Relaxed structures: Ag2CO3

Biaxial strain was applied to Ag2CO3 in the (010) plane. Positive strain is tensile. The atoms and the rest of the lattice relaxed, so that the only stress is the imposed one.

Ag2CO3 (P21/m), -1.5% biaxial strain in the (010) plane, relaxed in r2SCAN:
{"group": "P2_1/m", "cell": {"a": 3.133, "b": 9.772, "c": 4.829, "beta": 93.59}, "sites": [["Ag", "4f", 0.2385, 0.5703, 0.2026], ["C", "2e", 0.2018, 0.25, 0.2798], ["O", "2e", 0.0235, 0.25, 0.0307], ["O", "4f", 0.29, 0.1362, 0.4031]]}

Ag2CO3 (P21/m), -1.5% biaxial strain in the (010) plane, relaxed in PBEsol:
{"group": "P2_1/m", "cell": {"a": 3.093, "b": 9.709, "c": 4.874, "beta": 95.72}, "sites": [["Ag", "4f", 0.2473, 0.5681, 0.2012], ["C", "2e", 0.1803, 0.25, 0.2795], ["O", "2e", 0.0177, 0.75, 0.9686], ["O", "4f", 0.2765, 0.1352, 0.4027]]}

Ag2CO3 (P21/m), -1.5% biaxial strain in the (010) plane, relaxed in HSE06 (doubtful: it relaxed to a cell whose proportions differ from the given one's by over 8%):
{"group": "P2_1/m", "cell": {"a": 3.389, "b": 9.774, "c": 4.91, "beta": 97.76}, "sites": [["Ag", "4f", 0.226, 0.5712, 0.2137], ["C", "2e", 0.1889, 0.25, 0.2765], ["O", "2e", 0.005, 0.75, 0.9676], ["O", "4f", 0.2837, 0.1368, 0.3981]]}

Ag2CO3 (P21/m), -0.75% biaxial strain in the (010) plane, relaxed in r2SCAN:
{"group": "P2_1/m", "cell": {"a": 3.156, "b": 9.706, "c": 4.866, "beta": 93.59}, "sites": [["Ag", "4f", 0.2374, 0.5709, 0.2016], ["C", "2e", 0.2026, 0.25, 0.2827], ["O", "2e", 0.0251, 0.25, 0.0354], ["O", "4f", 0.2904, 0.1355, 0.4051]]}

Ag2CO3 (P21/m), -0.75% biaxial strain in the (010) plane, relaxed in PBEsol:
{"group": "P2_1/m", "cell": {"a": 3.117, "b": 9.646, "c": 4.911, "beta": 95.72}, "sites": [["Ag", "4f", 0.2465, 0.5687, 0.2], ["C", "2e", 0.1818, 0.25, 0.2819], ["O", "2e", 0.016, 0.75, 0.9642], ["O", "4f", 0.278, 0.1345, 0.4042]]}

Ag2CO3 (P21/m), -0.75% biaxial strain in the (010) plane, relaxed in HSE06:
{"group": "P2_1/m", "cell": {"a": 3.415, "b": 9.725, "c": 4.947, "beta": 97.76}, "sites": [["Ag", "4f", 0.2213, 0.572, 0.214], ["C", "2e", 0.1933, 0.25, 0.2775], ["O", "2e", 0.002, 0.25, 0.0345], ["O", "4f", 0.287, 0.1363, 0.3985]]}

Ag2CO3 (P21/m), +0.75% biaxial strain in the (010) plane, relaxed in r2SCAN:
{"group": "P2_1/m", "cell": {"a": 3.204, "b": 9.583, "c": 4.94, "beta": 93.59}, "sites": [["Ag", "4f", 0.2346, 0.5722, 0.2], ["C", "2e", 0.2037, 0.25, 0.2874], ["O", "2e", 0.0279, 0.25, 0.0435], ["O", "4f", 0.2909, 0.1341, 0.4081]]}

Ag2CO3 (P21/m), +0.75% biaxial strain in the (010) plane, relaxed in PBEsol:
{"group": "P2_1/m", "cell": {"a": 3.164, "b": 9.526, "c": 4.985, "beta": 95.72}, "sites": [["Ag", "4f", 0.2438, 0.5699, 0.198], ["C", "2e", 0.1841, 0.25, 0.2858], ["O", "2e", 0.0133, 0.75, 0.9565], ["O", "4f", 0.2802, 0.1332, 0.4061]]}

Ag2CO3 (P21/m), +0.75% biaxial strain in the (010) plane, relaxed in HSE06:
{"group": "P2_1/m", "cell": {"a": 3.466, "b": 9.631, "c": 5.022, "beta": 97.76}, "sites": [["Ag", "4f", 0.2129, 0.5734, 0.2147], ["C", "2e", 0.2003, 0.25, 0.2784], ["O", "2e", 0.013, 0.25, 0.0382], ["O", "4f", 0.2924, 0.1353, 0.3981]]}

Ag2CO3 (P21/m), +1.5% biaxial strain in the (010) plane, relaxed in r2SCAN:
{"group": "P2_1/m", "cell": {"a": 3.228, "b": 9.524, "c": 4.976, "beta": 93.59}, "sites": [["Ag", "4f", 0.2328, 0.5729, 0.1994], ["C", "2e", 0.2041, 0.25, 0.2892], ["O", "2e", 0.0291, 0.25, 0.047], ["O", "4f", 0.2909, 0.1335, 0.409]]}

Ag2CO3 (P21/m), +1.5% biaxial strain in the (010) plane, relaxed in PBEsol:
{"group": "P2_1/m", "cell": {"a": 3.187, "b": 9.47, "c": 5.023, "beta": 95.72}, "sites": [["Ag", "4f", 0.2423, 0.5705, 0.1972], ["C", "2e", 0.1856, 0.25, 0.2871], ["O", "2e", 0.0115, 0.75, 0.9534], ["O", "4f", 0.2817, 0.1325, 0.4065]]}

Ag2CO3 (P21/m), +1.5% biaxial strain in the (010) plane, relaxed in HSE06:
{"group": "P2_1/m", "cell": {"a": 3.492, "b": 9.588, "c": 5.059, "beta": 97.76}, "sites": [["Ag", "4f", 0.2087, 0.5741, 0.2151], ["C", "2e", 0.2029, 0.25, 0.2786], ["O", "2e", 0.0177, 0.25, 0.0397], ["O", "4f", 0.2941, 0.1349, 0.3977]]}

Ag2CO3 (P21/m), +1.5% biaxial strain in the (010) plane, other dimensions held, relaxed in r2SCAN:
{"group": "P2_1/m", "cell": {"a": 3.228, "b": 9.643, "c": 4.976, "beta": 93.59}, "sites": [["Ag", "4f", 0.2297, 0.5717, 0.2018], ["C", "2e", 0.201, 0.25, 0.2836], ["O", "2e", 0.0245, 0.25, 0.0416], ["O", "4f", 0.2885, 0.1348, 0.4036]]}

Ag2CO3 (P21/m), +1.5% biaxial strain in the (010) plane, other dimensions held, relaxed in PBEsol:
{"group": "P2_1/m", "cell": {"a": 3.187, "b": 9.584, "c": 5.023, "beta": 95.72}, "sites": [["Ag", "4f", 0.2393, 0.5693, 0.1992], ["C", "2e", 0.1846, 0.25, 0.2807], ["O", "2e", 0.0124, 0.75, 0.9601], ["O", "4f", 0.2809, 0.1339, 0.4005]]}

Ag2CO3 (P21/m), +1.5% biaxial strain in the (010) plane, other dimensions held, relaxed in HSE06:
{"group": "P2_1/m", "cell": {"a": 3.492, "b": 9.676, "c": 5.059, "beta": 97.76}, "sites": [["Ag", "4f", 0.2046, 0.5733, 0.2176], ["C", "2e", 0.203, 0.25, 0.2733], ["O", "2e", 0.018, 0.25, 0.0342], ["O", "4f", 0.2943, 0.1358, 0.3926]]}
